Tetragonal Mg3PdCu8 from first principles

The starting structure is that of MgCu2 (Fd-3m), with 1/4 of the Mg replaced by Pd in one ordered arrangement.

Method
The geometry is from PBEsol (VASP, 500 eV cutoff) under symmetry constraints. Values from the machine-learned potential MACE-MPA-0 follow a separate relaxation.

Computing times, on virtual CPUs of a shared server
Method | k-points | One run
PBEsol (VASP) | 6×6×5 | 5.5 min on 1 CPU
MACE-MPA-0 | n/a | under 1 s on 1 CPU
One run is the wall time to compute the 12-atom cell from scratch, at fixed geometry with those k-points, plus any analysis of its bands, orbitals and charges, which differs between methods.

The density of states is a broadened average over interpolated bands, and can be 20% or more from the value at the Fermi level itself. The k-mesh alone can make changes of about 3% in the density of states, so its trend here is hardly resolved.

Properties
Property | Method and value
Formation energy (eV/atom) | PBEsol gives −0.155, MACE-MPA-0 gives −0.167
Volume per atom (Å³) | PBEsol gives 13.48, MACE-MPA-0 gives 14.15
Bulk modulus (GPa) | MACE-MPA-0 gives 96
Density of states within 0.4 eV of E_F (states/eV per atom) | PBEsol gives 0.35

It has no band gap in PBEsol, and the states at the Fermi level are mainly Cu d and Cu p.

Stability
At 0 K, MACE-MPA-0 finds no imaginary vibration in a supercell of 48 atoms.

Structure
The crystal is tetragonal, P-4m2 (No. 115), with a = 4.829 Å, c = 6.937 Å. Its sites are Mg 1d (0, 0, 1/2), 2g (0, 1/2, 0.231); Cu 4k (1/2, 0.251, 0.374), 4j (0.250, 0, 0.125); Pd 1b (1/2, 1/2, 0).